Relaxed structures: SiO2

Films of SiO2 with (10-10) faces were cut to different thicknesses. Each has the bulk's composition, and bare surfaces. The in-plane lattice was held at the bulk's, and all atoms relaxed.

SiO2 (R32), relaxed in r2SCAN (VASP):
{"group": "R32", "cell": {"a": 7.961, "c": 7.856}, "sites": [["O", "9d", 0, 0.3342, 0], ["O", "9e", 0, 0.8097, 0.5], ["Si", "9e", 0, 0.2155, 0.5]]}

SiO2 (R32), relaxed in LDA (VASP):
{"group": "R32", "cell": {"a": 7.947, "c": 7.85}, "sites": [["O", "9d", 0, 0.3334, 0], ["O", "9e", 0, 0.809, 0.5], ["Si", "9e", 0, 0.2156, 0.5]]}

SiO2 (R32), relaxed in revTPSS (VASP):
{"group": "R32", "cell": {"a": 8.029, "c": 7.888}, "sites": [["O", "9d", 0, 0.3342, 0], ["O", "9e", 0, 0.8092, 0.5], ["Si", "9e", 0, 0.2147, 0.5]]}

The (10-10) surface of SiO2 (R32), 4.6 Å film, relaxed in r2SCAN (VASP):
18
Lattice="7.9612 0 0 0 7.8564 0 0 0 17.2852" pbc="T T F"
O 1.325 2.636 7.473
O 1.878 5.329 7.543
O 1.709 0.064 7.626
O 7.048 1.114 7.605
O 4.226 6.649 7.637
Si 0.909 4.123 7.924
Si 0.692 1.242 8.039
Si 2.624 6.669 8.077
O 7.453 4.376 8.428
O 3.472 3.48 8.857
Si 6.604 1.188 9.208
Si 4.673 6.614 9.246
Si 4.89 3.734 9.361
O 0.245 1.208 9.648
O 5.859 2.527 9.742
O 3.067 6.743 9.68
O 5.689 7.792 9.66
O 5.305 5.22 9.812

The (10-10) surface of SiO2 (R32), 4.6 Å film, relaxed in PBEsol (Quantum ESPRESSO):
18
Lattice="7.9972 0 0 0 7.8677 0 0 0 17.2852" pbc="T T F"
O 1.376 2.588 7.493
O 1.888 5.306 7.484
O 1.653 0.017 7.62
O 7.049 1.153 7.612
O 4.218 6.689 7.612
Si 0.968 4.082 7.966
Si 0.665 1.221 8.058
Si 2.611 6.651 8.061
O 7.563 4.322 8.54
O 3.564 3.545 8.745
Si 6.609 1.216 9.224
Si 4.663 6.647 9.227
Si 4.967 3.786 9.319
O 0.219 1.179 9.673
O 3.051 6.715 9.673
O 5.651 7.851 9.665
O 5.887 2.562 9.801
O 5.374 5.279 9.792

The (10-10) surface of SiO2 (R32), 4.6 Å film, relaxed in LDA (VASP):
18
Lattice="7.9472 0 0 0 7.85 0 0 0 17.2852" pbc="T T F"
O 1.386 2.598 7.492
O 1.805 5.333 7.549
O 1.688 0.043 7.643
O 7.031 1.135 7.597
O 4.199 6.636 7.631
Si 0.687 1.232 8.049
Si 0.948 4.064 7.997
Si 2.601 6.639 8.087
O 7.47 4.223 8.546
O 3.496 3.627 8.739
Si 6.575 1.211 9.198
Si 4.66 6.618 9.236
Si 4.922 3.786 9.288
O 5.661 7.807 9.642
O 0.225 1.214 9.655
O 5.778 2.517 9.736
O 3.058 6.715 9.688
O 5.359 5.252 9.793

The (10-10) surface of SiO2 (R32), 4.6 Å film, relaxed in revTPSS (VASP):
18
Lattice="8.0286 0 0 0 7.888 0 0 0 17.2852" pbc="T T F"
O 1.383 2.6 7.481
O 1.895 5.322 7.494
O 1.673 0.022 7.63
O 7.088 1.149 7.6
O 4.238 6.694 7.61
Si 0.955 4.096 7.943
Si 0.675 1.228 8.055
Si 2.628 6.668 8.068
O 7.564 4.334 8.485
O 3.55 3.554 8.8
Si 6.642 1.22 9.217
Si 4.69 6.66 9.23
Si 4.97 3.792 9.342
O 0.224 1.194 9.675
O 3.074 6.739 9.685
O 5.687 7.866 9.655
O 5.909 2.566 9.791
O 5.398 5.288 9.804
